Relaxed structures: Mg2LaSmCu4

A uniaxial stress strained Mg2LaSmCu4 along [0001]. Positive strain is tensile. The atoms and the rest of the lattice relaxed, so that the only stress is the imposed one.

Mg2LaSmCu4 (P-6m2), spin-polarized, relaxed in PBEsol:
{"group": "P-6m2", "cell": {"a": 4.569, "c": 8.639}, "sites": [["Cu", "2g", 0, 0, 0.3283], ["Cu", "2h", "1/3", "2/3", 0.1635], ["La", "1d", "1/3", "2/3", 0.5], ["Mg", "2i", "2/3", "1/3", 0.2412], ["Sm", "1a", 0, 0, 0]]}

Mg2LaSmCu4 (P-6m2), -1% uniaxial strain along [0001], spin-polarized, relaxed in PBEsol:
{"group": "P-6m2", "cell": {"a": 4.587, "c": 8.553}, "sites": [["Cu", "2g", 0, 0, 0.3314], ["Cu", "2h", "1/3", "2/3", 0.1608], ["La", "1d", "1/3", "2/3", 0.5], ["Mg", "2i", "2/3", "1/3", 0.2411], ["Sm", "1a", 0, 0, 0]]}

Mg2LaSmCu4 (P-6m2), -0.5% uniaxial strain along [0001], spin-polarized, relaxed in PBEsol:
{"group": "P-6m2", "cell": {"a": 4.578, "c": 8.596}, "sites": [["Cu", "2g", 0, 0, 0.3299], ["Cu", "2h", "1/3", "2/3", 0.1621], ["La", "1d", "1/3", "2/3", 0.5], ["Mg", "2i", "2/3", "1/3", 0.2411], ["Sm", "1a", 0, 0, 0]]}

Mg2LaSmCu4 (P-6m2), +0.5% uniaxial strain along [0001], spin-polarized, relaxed in PBEsol:
{"group": "P-6m2", "cell": {"a": 4.561, "c": 8.682}, "sites": [["Cu", "2g", 0, 0, 0.3267], ["Cu", "2h", "1/3", "2/3", 0.165], ["La", "1d", "1/3", "2/3", 0.5], ["Mg", "2i", "2/3", "1/3", 0.2413], ["Sm", "1a", 0, 0, 0]]}

Mg2LaSmCu4 (P-6m2), +1% uniaxial strain along [0001], spin-polarized, relaxed in PBEsol:
{"group": "P-6m2", "cell": {"a": 4.552, "c": 8.726}, "sites": [["Cu", "2g", 0, 0, 0.325], ["Cu", "2h", "1/3", "2/3", 0.1667], ["La", "1d", "1/3", "2/3", 0.5], ["Mg", "2i", "2/3", "1/3", 0.2414], ["Sm", "1a", 0, 0, 0]]}

Mg2LaSmCu4 (P-6m2), +1% uniaxial strain along [0001], other dimensions held, spin-polarized, relaxed in PBEsol:
{"group": "P-6m2", "cell": {"a": 4.569, "c": 8.726}, "sites": [["Cu", "2g", 0, 0, 0.3257], ["Cu", "2h", "1/3", "2/3", 0.1662], ["La", "1d", "1/3", "2/3", 0.5], ["Mg", "2i", "2/3", "1/3", 0.2415], ["Sm", "1a", 0, 0, 0]]}
